Computed properties of PrNi3 (Pm-3m)

PrNi3 was built from PrPt3 (Pm-3m) by replacing Pt by Ni.

Structure relaxed by PBEsol in the program VASP. Relaxed separately: the machine-learned potential PET-OMat-S.

Computing times, on virtual CPUs of a shared server
Method | k-points | One run
PBEsol (VASP) | 10×10×10 | 1.9 min on 2 CPUs
PET-OMat-S | n/a | under 1 s on 1 CPU
One run is the wall time to compute the 4-atom cell from scratch, at fixed geometry with those k-points, plus any analysis of its bands, orbitals and charges, which differs between methods.

The density of states is a broadened average over interpolated bands, and can be 20% or more from the value at the Fermi level itself. PBEsol: Without U the 4f levels lie too near the Fermi level. The Fermi velocity is from interpolated bands, which at times puts it 10 to 20% too low. Bulk PrNi3 was computed with parallel spins. At its relaxed geometry under PBEsol, the lower of two antiparallel starts ends within 15 meV per magnetic atom, so the true order is left open.

The crystal is cubic (Pm-3m). Its primitive cell in extended XYZ format, in Å:
4
Lattice="3.8006 0 0 0 3.8006 0 0 0 3.8006" pbc="T T T"
Pr 0 0 0
Ni 0 1.9 1.9
Ni 1.9 1.9 0
Ni 1.9 0 1.9

Formation energy (eV/atom): PBEsol gives −0.222, PET-OMat-S gives −0.039
Spin moment per atom (μB): PBEsol gives 0.35
Volume per atom (Å³): PBEsol gives 13.72, PET-OMat-S gives 15.35
Bulk modulus (GPa): PET-OMat-S gives 107
Density of states at E_F (states/eV per atom): PBEsol gives 1.99
Mean Fermi velocity (10⁵ m/s): PBEsol gives 0.9

It has no band gap in PBEsol, and the states at the Fermi level are mainly Pr f.

At 0 K, PET-OMat-S finds no imaginary vibration in a supercell of 32 atoms.